Crystal record: NiPdZn10 (Imm2)

NiPdZn10 was derived from PdZn5 (P-62m) by replacing 50% of the Pd by Ni in an ordered pattern.

Our DFT code relaxed the cell in r2SCAN, with our DFT code's soft PAW datasets, plane waves to 500 eV, Gaussian smearing of 0.1 eV. A copy was also relaxed with the hybrid HSE06 (our DFT code) and the machine-learned potential SevenNet-l3i5.

Computing times, on virtual CPUs of a shared Intel Xeon server
Method | k-points | One run
r2SCAN (our DFT code) | 7×7×7 | 4.2 min on 2 CPUs
mBEEF (VASP) | 7×7×7 | not given
r2SCAN+rVV10 (our DFT code) | 7×7×7 | 4.3 min on 1 CPU
HSEsol+SOC (our DFT code) | 7×7×7 | 29 min on 16 CPUs
HSE06 (our DFT code) | 7×7×7 | 4.7 min on 16 CPUs
SevenNet-l3i5 | n/a | under 1 s on 1 CPU
One run is the wall time to compute the 12-atom cell from scratch, at fixed geometry with those k-points, plus any analysis of its bands, orbitals and charges, which differs between methods.

r2SCAN: This metal's shear constants change too much with the k-mesh or smearing to give. The properties listed below are for a state with no moment on Ni. HSE06 tends to make a metal's bands too wide and its moments too large, so a GGA is often nearer to measurement. The density of states is a broadened average over interpolated bands, and can be 20% or more from the value at the Fermi level itself.

The crystal is orthorhombic, Imm2 (No. 44), with a = 8.143 Å, b = 8.517 Å, c = 4.667 Å. Its sites are Zn 4c (0.163, 0, 0.498), 4c (0.328, 0, 0.001), 8e (0.337, 0.255, 0.337), 4d (0, 0.246, 0.328); Ni 2a (0, 0, 0.000); Pd 2b (1/2, 0, 0.499).

Property | Method and value
Formation energy (eV/atom) | r2SCAN gives −0.179, HSE06 gives −0.206, SevenNet-l3i5 gives −0.187
Volume per atom (Å³) | r2SCAN gives 13.49, HSE06 gives 14.03, SevenNet-l3i5 gives 14.23
Bulk modulus (GPa) | r2SCAN gives 118, SevenNet-l3i5 gives 100
Density of states within 0.4 eV of E_F (states/eV per atom) | r2SCAN gives 0.27, HSE06 gives 0.24

It has no band gap in r2SCAN. It has none in HSEsol+SOC or HSE06 either.

At 0 K, PBEsol in our DFT code finds no imaginary vibration at the zone centre.